Relaxed structures: SnGe5

In SnGe5, every Sn atom was replaced by Si or Pb. Each began in the structure of SnGe5, and the atoms and the lattice relaxed within its symmetry.

SiGe5 (P3m1), relaxed in PBE (VASP):
{"group": "P3m1", "cell": {"a": 4.032, "c": 9.876}, "sites": [["Ge", "1a", 0, 0, 0.7455], ["Ge", "1a", 0, 0, 0.9981], ["Ge", "1b", "1/3", "2/3", 0.4211], ["Ge", "1c", "2/3", "1/3", 0.0835], ["Ge", "1c", "2/3", "1/3", 0.3353], ["Si", "1b", "1/3", "2/3", 0.6665]]}
